Relaxed structures: CoCuAl2

In CoCuAl2, every Co atom was replaced by Ni, Ru or Ir. Each began in the structure of CoCuAl2, and the atoms and the lattice relaxed within its symmetry.

RuCuAl2 (Cmmm), relaxed in LDA:
{"group": "Cmmm", "cell": {"a": 5.027, "b": 8.95, "c": 8.171}, "sites": [["Al", "2a", 0, 0, 0], ["Al", "2d", 0, 0, 0.5], ["Al", "8n", 0, 0.341, 0.2486], ["Cu", "2c", 0, 0.5, 0.5], ["Cu", "4e", 0.25, 0.25, 0], ["Ru", "2b", 0, 0.5, 0], ["Ru", "4f", 0.25, 0.25, 0.5]]}

RuCuAl2 (Cmmm), held on the lattice of CoCuAl2, relaxed in LDA:
{"group": "Cmmm", "cell": {"a": 4.916, "b": 8.389, "c": 7.943}, "sites": [["Al", "2a", 0, 0, 0], ["Al", "2d", 0, 0, 0.5], ["Al", "8n", 0, 0.3352, 0.2473], ["Cu", "2c", 0, 0.5, 0.5], ["Cu", "4e", 0.25, 0.25, 0], ["Ru", "2b", 0, 0.5, 0], ["Ru", "4f", 0.25, 0.25, 0.5]]}
